Relaxed structures: Ta2Ni

In Ta2Ni, every Ni atom was replaced by Pd or Pt. Each began in the structure of Ta2Ni, and the atoms and the lattice relaxed within its symmetry.

Ta2Ni (I4/mcm), relaxed in rVV10 (VASP):
{"group": "I4/mcm", "cell": {"a": 6.271, "c": 4.897}, "sites": [["Ni", "4a", 0, 0, 0.25], ["Ta", "8h", 0.1587, 0.3413, 0.5]]}

Ta2Ni (I4/mcm), relaxed in SOGGA (VASP):
{"group": "I4/mcm", "cell": {"a": 6.151, "c": 4.799}, "sites": [["Ni", "4a", 0, 0, 0.25], ["Ta", "8h", 0.1589, 0.3411, 0.5]]}

Ta2Pd (I4/mcm), relaxed in PBEsol (GPAW):
{"group": "I4/mcm", "cell": {"a": 6.36, "c": 5.055}, "sites": [["Pd", "4a", 0, 0, 0.25], ["Ta", "8h", 0.1535, 0.3465, 0.5]]}

Ta2Pd (I4/mcm), relaxed in rVV10 (VASP):
{"group": "I4/mcm", "cell": {"a": 6.476, "c": 5.142}, "sites": [["Pd", "4a", 0, 0, 0.25], ["Ta", "8h", 0.1531, 0.3469, 0.5]]}

Ta2Pd (I4/mcm), relaxed in SOGGA (VASP):
{"group": "I4/mcm", "cell": {"a": 6.343, "c": 5.033}, "sites": [["Pd", "4a", 0, 0, 0.25], ["Ta", "8h", 0.154, 0.346, 0.5]]}

Ta2Pt (I4/mcm), relaxed in rVV10 (VASP):
{"group": "I4/mcm", "cell": {"a": 6.482, "c": 5.223}, "sites": [["Pt", "4a", 0, 0, 0.25], ["Ta", "8h", 0.1538, 0.3462, 0.5]]}

Ta2Pt (I4/mcm), relaxed in SOGGA (VASP):
{"group": "I4/mcm", "cell": {"a": 6.35, "c": 5.111}, "sites": [["Pt", "4a", 0, 0, 0.25], ["Ta", "8h", 0.1546, 0.3454, 0.5]]}

Ta2Pd (I4/mcm), held on the lattice of Ta2Ni, relaxed in r2SCAN (VASP):
{"group": "I4/mcm", "cell": {"a": 6.195, "c": 4.842}, "sites": [["Pd", "4a", 0, 0, 0.25], ["Ta", "8h", 0.1528, 0.3472, 0.5]]}

Ta2Pd (I4/mcm), held on the lattice of Ta2Ni, relaxed in PBEsol (GPAW):
{"group": "I4/mcm", "cell": {"a": 6.167, "c": 4.812}, "sites": [["Pd", "4a", 0, 0, 0.25], ["Ta", "8h", 0.1525, 0.3475, 0.5]]}

Ta2Pd (I4/mcm), held on the lattice of Ta2Ni, relaxed in rVV10 (VASP):
{"group": "I4/mcm", "cell": {"a": 6.271, "c": 4.897}, "sites": [["Pd", "4a", 0, 0, 0.25], ["Ta", "8h", 0.1525, 0.3475, 0.5]]}

Ta2Pd (I4/mcm), held on the lattice of Ta2Ni, relaxed in SOGGA (VASP):
{"group": "I4/mcm", "cell": {"a": 6.151, "c": 4.799}, "sites": [["Pd", "4a", 0, 0, 0.25], ["Ta", "8h", 0.1529, 0.3471, 0.5]]}
